Relaxed structures: BPO4

In BPO4, every O atom was replaced by S or Se. Each began in the structure of BPO4, and the atoms and the lattice relaxed within its symmetry.

BPO4 (I-4), relaxed in PBEsol (VASP):
{"group": "I-4", "cell": {"a": 4.385, "c": 6.674}, "sites": [["B", "2d", 0, 0.5, 0.75], ["O", "8g", 0.1364, 0.741, 0.8731], ["P", "2a", 0, 0, 0]]}

BPO4 (I-4), relaxed in BLYP (SIESTA):
{"group": "I-4", "cell": {"a": 4.416, "c": 6.752}, "sites": [["B", "2d", 0, 0.5, 0.75], ["O", "8g", 0.1432, 0.7406, 0.8729], ["P", "2a", 0, 0, 0]]}

BPS4 (I-4), relaxed in BLYP (SIESTA):
{"group": "I-4", "cell": {"a": 5.528, "c": 8.371}, "sites": [["B", "2d", 0, 0.5, 0.75], ["P", "2a", 0, 0, 0], ["S", "8g", 0.2017, 0.7348, 0.8695]]}

BPSe4 (I-4), relaxed in BLYP (SIESTA):
{"group": "I-4", "cell": {"a": 5.928, "c": 9.02}, "sites": [["B", "2d", 0, 0.5, 0.75], ["P", "2a", 0, 0, 0], ["Se", "8g", 0.2065, 0.7322, 0.8662]]}
